Computed properties of BaAl2HfO6 (Imm2)

This crystal was derived from SrAl2TiO6 (Imm2; itself made from LaAlO3 by substitution) by replacing Ti by Hf, then replacing Sr by Ba.

How was it computed?
PBE: plane-wave DFT (VASP), gave the structure
HSE06@PBE: hybrid DFT (GPAW), at the PBE geometry
MACE-MPA-0: machine-learned potential, relaxed for itself

Computing times, on virtual CPUs of a shared server
Method | k-points | One run
PBE (VASP) | 6×6×6 | not given
HSE06@PBE (GPAW) | 3×3×3 | 2.8 min on 2 CPUs
MACE-MPA-0 | n/a | under 1 s on 1 CPU
One run is the wall time to compute the 10-atom cell from scratch, at fixed geometry with those k-points, plus any analysis of its bands, orbitals and charges, which differs between methods.

A machine-learned potential finds that this structure, once disturbed, distorts and gains at least 24 meV per atom.

Where are the atoms?
data_BaAl2HfO6
_symmetry_space_group_name_H-M 'Imm2'
_symmetry_Int_Tables_number 44
_cell_length_a 5.537
_cell_length_b 7.596
_cell_length_c 5.356
_cell_angle_alpha 90
_cell_angle_beta 90
_cell_angle_gamma 90
loop_
_atom_site_label
_atom_site_fract_x
_atom_site_fract_y
_atom_site_fract_z
O1 0.2821 0.3044 0.2855
O2 0.5 0 0.0458
O3 0 0 0.348
Al1 0 0.2596 0.501
Hf1 0 0 0.9593
Ba1 0 0.5 0.0029

What does the calculation predict?
Property | PBE | HSE06@PBE | MACE-MPA-0
Band gap (eV) | 3.90 | 5.71 | n/a
Formation energy (eV/atom) | −2.925 | n/a | −3.069
Volume per atom (Å³) | 11.26 | n/a | 11.31
Harmonic-mean electron mass (m_e) | 1.579 | n/a | n/a

In PBE the gap is direct; the valence edge is mainly O p. In Quantum ESPRESSO, PBE gives a harmonic-mean electron mass of 1.391 m_e. mBJ in the program VASP has no result, as it failed a test of convergence.

What is known of its stability?
At 0 K, MACE-MPA-0 finds it unstable, with imaginary vibration at the zone centre (down to 179i cm⁻¹).